Relaxed structures: Ge3Si3C4

Shear strain was applied to Ge3Si3C4 between [010] and [100]. The strain is the decrease of the right angle between them, in hundredths of a radian. Indices refer to the conventional cell of the ordered crystal (Imm2). On the tetragonal axes of the simpler crystal in which Si and Ge aren't told apart, [010] is of the type <100> and [100] is of the type <100>. Only the atoms relaxed in the strained cells.

Ge3Si3C4 (Imm2), relaxed in r2SCAN (VASP):
{"group": "Imm2", "cell": {"a": 3.256, "b": 3.315, "c": 23.844}, "sites": [["C", "2a", 0, 0, 0.7984], ["C", "2b", 0, 0.5, 0.0512], ["C", "2b", 0, 0.5, 0.4566], ["C", "2b", 0, 0.5, 0.6468], ["Ge", "2a", 0, 0, 0.0042], ["Ge", "2a", 0, 0, 0.4097], ["Ge", "2a", 0, 0, 0.5992], ["Si", "2a", 0, 0, 0.1899], ["Si", "2b", 0, 0.5, 0.2548], ["Si", "2b", 0, 0.5, 0.8393]]}

Ge3Si3C4 (Imm2), relaxed in PBEsol (VASP):
{"group": "Imm2", "cell": {"a": 3.249, "b": 3.261, "c": 24.085}, "sites": [["C", "2a", 0, 0, 0.0512], ["C", "2a", 0, 0, 0.457], ["C", "2a", 0, 0, 0.6463], ["C", "2b", 0, 0.5, 0.7985], ["Ge", "2b", 0, 0.5, 0.004], ["Ge", "2b", 0, 0.5, 0.4101], ["Ge", "2b", 0, 0.5, 0.5984], ["Si", "2a", 0, 0, 0.2567], ["Si", "2a", 0, 0, 0.8396], ["Si", "2b", 0, 0.5, 0.1883]]}

Ge3Si3C4 (Imm2), +0.75% shear strain between [010] and [100], relaxed in r2SCAN (VASP):
{"group": "C2", "cell": {"a": 4.63, "b": 23.838, "c": 3.256, "beta": 134.25}, "sites": [["C", "2a", 0, 0.7984, 0], ["C", "2b", 0, 0.1468, 0.5], ["C", "2b", 0, 0.5512, 0.5], ["C", "2b", 0, 0.9565, 0.5], ["Ge", "2a", 0, 0.0042, 0], ["Ge", "2a", 0, 0.4097, 0], ["Ge", "2a", 0, 0.5992, 0], ["Si", "2a", 0, 0.1899, 0], ["Si", "2b", 0, 0.3393, 0.5], ["Si", "2b", 0, 0.7547, 0.5]]}

Ge3Si3C4 (Imm2), +0.75% shear strain between [010] and [100], relaxed in PBEsol (VASP):
{"group": "C2", "cell": {"a": 4.586, "b": 24.085, "c": 3.249, "beta": 134.68}, "sites": [["C", "2a", 0, 0.7985, 0], ["C", "2b", 0, 0.1463, 0.5], ["C", "2b", 0, 0.5512, 0.5], ["C", "2b", 0, 0.957, 0.5], ["Ge", "2a", 0, 0.004, 0], ["Ge", "2a", 0, 0.4101, 0], ["Ge", "2a", 0, 0.5984, 0], ["Si", "2a", 0, 0.1883, 0], ["Si", "2b", 0, 0.3396, 0.5], ["Si", "2b", 0, 0.7567, 0.5]]}

Ge3Si3C4 (Imm2), +1.5% shear strain between [010] and [100], relaxed in r2SCAN (VASP):
{"group": "C2", "cell": {"a": 4.613, "b": 23.838, "c": 3.256, "beta": 134.03}, "sites": [["C", "2a", 0, 0.7984, 0], ["C", "2b", 0, 0.1468, 0.5], ["C", "2b", 0, 0.5512, 0.5], ["C", "2b", 0, 0.9565, 0.5], ["Ge", "2a", 0, 0.0042, 0], ["Ge", "2a", 0, 0.4097, 0], ["Ge", "2a", 0, 0.5992, 0], ["Si", "2a", 0, 0.1899, 0], ["Si", "2b", 0, 0.3394, 0.5], ["Si", "2b", 0, 0.7547, 0.5]]}

Ge3Si3C4 (Imm2), +1.5% shear strain between [010] and [100], relaxed in PBEsol (VASP):
{"group": "C2", "cell": {"a": 4.568, "b": 24.085, "c": 3.249, "beta": 134.46}, "sites": [["C", "2a", 0, 0.7985, 0], ["C", "2b", 0, 0.1463, 0.5], ["C", "2b", 0, 0.5512, 0.5], ["C", "2b", 0, 0.957, 0.5], ["Ge", "2a", 0, 0.004, 0], ["Ge", "2a", 0, 0.4101, 0], ["Ge", "2a", 0, 0.5984, 0], ["Si", "2a", 0, 0.1883, 0], ["Si", "2b", 0, 0.3396, 0.5], ["Si", "2b", 0, 0.7566, 0.5]]}

Ge3Si3C4 (Imm2), +2.25% shear strain between [010] and [100], relaxed in r2SCAN (VASP):
{"group": "C2", "cell": {"a": 4.595, "b": 23.838, "c": 3.256, "beta": 133.82}, "sites": [["C", "2a", 0, 0.7984, 0], ["C", "2b", 0, 0.1468, 0.5], ["C", "2b", 0, 0.5512, 0.5], ["C", "2b", 0, 0.9565, 0.5], ["Ge", "2a", 0, 0.0042, 0], ["Ge", "2a", 0, 0.4097, 0], ["Ge", "2a", 0, 0.5992, 0], ["Si", "2a", 0, 0.1899, 0], ["Si", "2b", 0, 0.3394, 0.5], ["Si", "2b", 0, 0.7547, 0.5]]}

Ge3Si3C4 (Imm2), +2.25% shear strain between [010] and [100], relaxed in PBEsol (VASP):
{"group": "C2", "cell": {"a": 4.551, "b": 24.085, "c": 3.249, "beta": 134.25}, "sites": [["C", "2a", 0, 0.7985, 0], ["C", "2b", 0, 0.1463, 0.5], ["C", "2b", 0, 0.5512, 0.5], ["C", "2b", 0, 0.957, 0.5], ["Ge", "2a", 0, 0.004, 0], ["Ge", "2a", 0, 0.4101, 0], ["Ge", "2a", 0, 0.5984, 0], ["Si", "2a", 0, 0.1883, 0], ["Si", "2b", 0, 0.3396, 0.5], ["Si", "2b", 0, 0.7566, 0.5]]}
